Relaxed structures: SrCaTi2O6

In SrCaTi2O6, every Sr atom was replaced by Mg, Ba or Pb. Each began in the structure of SrCaTi2O6, and the atoms and the lattice relaxed within its symmetry.

BaCaTi2O6 (I-42m), unstable to distortion according to a learned potential, relaxed in PBEsol (VASP):
{"group": "I-42m", "cell": {"a": 5.506, "c": 7.887}, "sites": [["Ba", "2a", 0, 0, 0], ["Ca", "2b", 0, 0, 0.5], ["O", "4c", 0, 0.5, 0], ["O", "8i", 0.2163, 0.2163, 0.7339], ["Ti", "4d", 0, 0.5, 0.25]]}

CaPbTi2O6 (I-42m), unstable to distortion according to a learned potential, relaxed in PBEsol (VASP):
{"group": "I-42m", "cell": {"a": 5.433, "c": 7.855}, "sites": [["Ca", "2b", 0, 0, 0.5], ["O", "4c", 0, 0.5, 0], ["O", "8i", 0.2035, 0.2035, 0.7384], ["Pb", "2a", 0, 0, 0], ["Ti", "4d", 0, 0.5, 0.25]]}

BaCaTi2O6 (I-42m), held on the lattice of SrCaTi2O6, relaxed in PBEsol (VASP):
{"group": "I-42m", "cell": {"a": 5.413, "c": 7.814}, "sites": [["Ba", "2a", 0, 0, 0], ["Ca", "2b", 0, 0, 0.5], ["O", "4c", 0, 0.5, 0], ["O", "8i", 0.2121, 0.2121, 0.7318], ["Ti", "4d", 0, 0.5, 0.25]]}
